Relaxed structures: Mn4RhCo3

One point defect at a time was put into Mn4RhCo3: Co vacancy (site 1 of 2); Co-on-Rh antisite. The perfect cell has 32 atoms. Its lattice was held, and the atoms relaxed.

Mn4RhCo3 (I4/mmm), spin-polarized, relaxed in LDA (our DFT code):
{"group": "I4/mmm", "cell": {"a": 3.984, "c": 11.359}, "sites": [["Co", "2a", 0, 0, 0], ["Co", "4e", 0, 0, 0.2496], ["Mn", "8g", 0, 0.5, 0.1292], ["Rh", "2b", 0, 0, 0.5]]}

A neutral Co vacancy (site 1 of 2) in Mn4RhCo3 (I4/mmm), 32-atom cell, spin-polarized, relaxed in r2SCAN (our DFT code):
{"group": "I4/mmm", "cell": {"a": 5.776, "c": 23.244}, "sites": [["Co", "2b", 0, 0, 0.5], ["Co", "4d", 0, 0.5, 0.25], ["Co", "4e", 0, 0, 0.1263], ["Co", "4e", 0, 0, 0.3742], ["Co", "8g", 0, 0.5, 0.1257], ["Mn", "16m", 0.2495, 0.2495, 0.4347], ["Mn", "16m", 0.25, 0.25, 0.3142], ["Rh", "4c", 0, 0.5, 0], ["Rh", "4e", 0, 0, 0.25]]}

A neutral Co vacancy (site 1 of 2) in Mn4RhCo3 (I4/mmm), 32-atom cell, spin-polarized, relaxed in PBEsol (Quantum ESPRESSO):
{"group": "I4/mmm", "cell": {"a": 5.7, "c": 22.971}, "sites": [["Co", "2b", 0, 0, 0.5], ["Co", "4d", 0, 0.5, 0.25], ["Co", "4e", 0, 0, 0.1266], ["Co", "4e", 0, 0, 0.3755], ["Co", "8g", 0, 0.5, 0.1251], ["Mn", "16m", 0.2469, 0.2469, 0.0643], ["Mn", "16m", 0.2494, 0.2494, 0.3144], ["Rh", "4c", 0, 0.5, 0], ["Rh", "4e", 0, 0, 0.25]]}

A neutral Co vacancy (site 1 of 2) in Mn4RhCo3 (I4/mmm), 32-atom cell, spin-polarized, relaxed in LDA (our DFT code):
{"group": "I4/mmm", "cell": {"a": 5.635, "c": 22.718}, "sites": [["Co", "2b", 0, 0, 0.5], ["Co", "4d", 0, 0.5, 0.25], ["Co", "4e", 0, 0, 0.1261], ["Co", "4e", 0, 0, 0.3768], ["Co", "8g", 0, 0.5, 0.1247], ["Mn", "16m", 0.2442, 0.2442, 0.0635], ["Mn", "16m", 0.2488, 0.2488, 0.315], ["Rh", "4c", 0, 0.5, 0], ["Rh", "4e", 0, 0, 0.2498]]}

A neutral Co vacancy (site 1 of 2) in Mn4RhCo3 (I4/mmm), 32-atom cell, spin-polarized, relaxed in r2SCAN+rVV10 (our DFT code):
{"group": "I4/mmm", "cell": {"a": 5.756, "c": 23.162}, "sites": [["Co", "2b", 0, 0, 0.5], ["Co", "4d", 0, 0.5, 0.25], ["Co", "4e", 0, 0, 0.1263], ["Co", "4e", 0, 0, 0.3743], ["Co", "8g", 0, 0.5, 0.1257], ["Mn", "16m", 0.2498, 0.2498, 0.4348], ["Mn", "16m", 0.2499, 0.2499, 0.3142], ["Rh", "4c", 0, 0.5, 0], ["Rh", "4e", 0, 0, 0.25]]}

A neutral Co-on-Rh antisite in Mn4RhCo3 (I4/mmm), 32-atom cell, spin-polarized, relaxed in r2SCAN (our DFT code):
{"group": "I4/mmm", "cell": {"a": 5.776, "c": 23.244}, "sites": [["Co", "2a", 0, 0, 0], ["Co", "4c", 0, 0.5, 0], ["Co", "4e", 0, 0, 0.1245], ["Co", "4e", 0, 0, 0.2497], ["Co", "4e", 0, 0, 0.3763], ["Co", "8g", 0, 0.5, 0.1238], ["Mn", "16m", 0.2454, 0.2454, 0.0629], ["Mn", "16m", 0.2492, 0.2492, 0.3153], ["Rh", "2b", 0, 0, 0.5], ["Rh", "4d", 0, 0.5, 0.25]]}

A neutral Co-on-Rh antisite in Mn4RhCo3 (I4/mmm), 32-atom cell, spin-polarized, relaxed in PBEsol (Quantum ESPRESSO):
{"group": "I4/mmm", "cell": {"a": 5.7, "c": 22.971}, "sites": [["Co", "2a", 0, 0, 0], ["Co", "4c", 0, 0.5, 0], ["Co", "4e", 0, 0, 0.1244], ["Co", "4e", 0, 0, 0.2498], ["Co", "4e", 0, 0, 0.3765], ["Co", "8g", 0, 0.5, 0.1238], ["Mn", "16m", 0.2456, 0.2456, 0.0628], ["Mn", "16m", 0.249, 0.249, 0.3152], ["Rh", "2b", 0, 0, 0.5], ["Rh", "4d", 0, 0.5, 0.25]]}

A neutral Co-on-Rh antisite in Mn4RhCo3 (I4/mmm), 32-atom cell, spin-polarized, relaxed in LDA (our DFT code):
{"group": "I4/mmm", "cell": {"a": 5.635, "c": 22.718}, "sites": [["Co", "2a", 0, 0, 0], ["Co", "4c", 0, 0.5, 0], ["Co", "4e", 0, 0, 0.1245], ["Co", "4e", 0, 0, 0.2498], ["Co", "4e", 0, 0, 0.3765], ["Co", "8g", 0, 0.5, 0.1237], ["Mn", "16m", 0.2453, 0.2453, 0.0628], ["Mn", "16m", 0.249, 0.249, 0.3153], ["Rh", "2b", 0, 0, 0.5], ["Rh", "4d", 0, 0.5, 0.25]]}

A neutral Co-on-Rh antisite in Mn4RhCo3 (I4/mmm), 32-atom cell, spin-polarized, relaxed in r2SCAN+rVV10 (our DFT code):
{"group": "I4/mmm", "cell": {"a": 5.756, "c": 23.162}, "sites": [["Co", "2a", 0, 0, 0], ["Co", "4c", 0, 0.5, 0], ["Co", "4e", 0, 0, 0.1246], ["Co", "4e", 0, 0, 0.2497], ["Co", "4e", 0, 0, 0.3763], ["Co", "8g", 0, 0.5, 0.1238], ["Mn", "16m", 0.2455, 0.2455, 0.0629], ["Mn", "16m", 0.2492, 0.2492, 0.3153], ["Rh", "2b", 0, 0, 0.5], ["Rh", "4d", 0, 0.5, 0.25]]}
